Relaxed structures: Ca2Pd2Bi

Films of Ca2Pd2Bi with (100) faces were cut to different thicknesses. Each has the bulk's composition, and bare surfaces. Indices refer to the conventional cell of the ordered crystal (P4/mbm). The in-plane lattice was held at the bulk's, and all atoms relaxed.

Ca2Pd2Bi (P4/mbm), relaxed in PBEsol:
{"group": "P4/mbm", "cell": {"a": 7.757, "c": 3.713}, "sites": [["Bi", "2b", 0, 0, 0.5], ["Ca", "4g", 0.171, 0.671, 0], ["Pd", "4h", 0.127, 0.373, 0.5]]}

Ca2Pd2Bi (P4/mbm), relaxed in r2SCAN+rVV10+SOC:
{"group": "P4/mbm", "cell": {"a": 7.758, "c": 3.772}, "sites": [["Bi", "2b", 0, 0, 0.5], ["Ca", "4g", 0.1724, 0.6724, 0], ["Pd", "4h", 0.1258, 0.3742, 0.5]]}

The (100) surface of Ca2Pd2Bi (P4/mbm), 3.9 Å film, relaxed in r2SCAN:
5
Lattice="7.8469 0 0 0 3.7374 0 0 0 15.6522" pbc="T T F"
Ca 5.299 0 6.62
Pd 2.812 1.869 7.057
Bi 0 1.869 7.826
Pd 5.035 1.869 8.595
Ca 2.548 0 9.032

The (100) surface of Ca2Pd2Bi (P4/mbm), 3.9 Å film, relaxed in PBEsol:
5
Lattice="7.7565 0 0 0 3.713 0 0 0 15.6522" pbc="T T F"
Ca 5.187 0 6.579
Pd 2.748 1.856 7.098
Bi 0 1.856 7.826
Pd 5.009 1.856 8.554
Ca 2.57 0 9.074

The (100) surface of Ca2Pd2Bi (P4/mbm), 3.9 Å film, relaxed in r2SCAN+rVV10+SOC:
5
Lattice="7.7582 0 0 0 3.7725 0 0 0 15.6522" pbc="T T F"
Ca 5.213 0 6.609
Pd 2.773 1.886 7.065
Bi 0 1.886 7.826
Pd 4.986 1.886 8.587
Ca 2.545 0 9.043

The (100) surface of Ca2Pd2Bi (P4/mbm), 7.8 Å film, relaxed in r2SCAN:
10
Lattice="7.8469 0 0 0 3.7374 0 0 0 19.5303" pbc="T T F"
Ca 5.259 0 6.651
Pd 3.043 1.869 6.787
Bi 7.763 1.869 7.974
Pd 4.94 1.869 8.843
Ca 2.536 0 8.973
Ca 6.459 0 10.558
Pd 1.016 1.869 10.687
Bi 3.84 1.869 11.557
Pd 6.967 1.869 12.743
Ca 1.335 0 12.88

The (100) surface of Ca2Pd2Bi (P4/mbm), 7.8 Å film, relaxed in PBEsol:
10
Lattice="7.7565 0 0 0 3.713 0 0 0 19.5303" pbc="T T F"
Ca 5.138 0 6.66
Pd 2.884 1.856 6.926
Bi 0.009 1.856 7.923
Pd 4.915 1.856 8.815
Ca 2.567 0 9.086
Ca 6.445 0 10.444
Pd 1.036 1.856 10.716
Bi 3.887 1.856 11.608
Pd 6.763 1.856 12.605
Ca 1.26 0 12.87

The (100) surface of Ca2Pd2Bi (P4/mbm), 7.8 Å film, relaxed in r2SCAN+rVV10+SOC:
10
Lattice="7.7582 0 0 0 3.7725 0 0 0 19.5303" pbc="T T F"
Ca 5.181 0 6.669
Pd 2.936 1.886 6.889
Bi 7.74 1.886 7.914
Pd 4.879 1.886 8.849
Ca 2.539 0 9.055
Ca 6.418 0 10.475
Pd 1 1.886 10.681
Bi 3.861 1.886 11.616
Pd 6.815 1.886 12.641
Ca 1.302 0 12.862

The (100) surface of Ca2Pd2Bi (P4/mbm), 11.6 Å film, relaxed in r2SCAN:
15
Lattice="7.8469 0 0 0 3.7374 0 0 0 23.4084" pbc="T T F"
Ca 5.1 0 6.587
Pd 2.81 1.869 6.943
Bi 7.759 1.869 7.824
Pd 4.917 1.869 8.723
Ca 2.518 0 9.115
Ca 6.468 0 10.401
Pd 0.892 1.869 10.616
Bi 3.923 1.869 11.704
Pd 6.955 1.869 12.793
Ca 1.379 0 13.008
Ca 5.329 0 14.293
Pd 2.93 1.869 14.686
Bi 0.088 1.869 15.584
Pd 5.037 1.869 16.465
Ca 2.747 0 16.821

The (100) surface of Ca2Pd2Bi (P4/mbm), 11.6 Å film, relaxed in PBEsol:
15
Lattice="7.7565 0 0 0 3.713 0 0 0 23.4084" pbc="T T F"
Ca 5.012 0 6.613
Pd 2.743 1.856 7.016
Bi 7.698 1.856 7.859
Pd 4.885 1.856 8.734
Ca 2.52 0 9.167
Ca 6.405 0 10.41
Pd 0.903 1.856 10.632
Bi 3.878 1.856 11.704
Pd 6.854 1.856 12.776
Ca 1.351 0 12.998
Ca 5.236 0 14.242
Pd 2.872 1.856 14.674
Bi 0.058 1.856 15.55
Pd 5.014 1.856 16.392
Ca 2.745 0 16.795

The (100) surface of Ca2Pd2Bi (P4/mbm), 11.6 Å film, relaxed in r2SCAN+rVV10+SOC:
15
Lattice="7.7582 0 0 0 3.7725 0 0 0 23.4084" pbc="T T F"
Ca 5.021 0 6.621
Pd 2.744 1.886 7.003
Bi 7.665 1.886 7.845
Pd 4.845 1.886 8.755
Ca 2.488 0 9.162
Ca 6.378 0 10.417
Pd 0.87 1.886 10.621
Bi 3.879 1.886 11.704
Pd 6.888 1.886 12.787
Ca 1.38 0 12.992
Ca 5.271 0 14.246
Pd 2.913 1.886 14.654
Bi 0.093 1.886 15.563
Pd 5.014 1.886 16.405
Ca 2.737 0 16.788
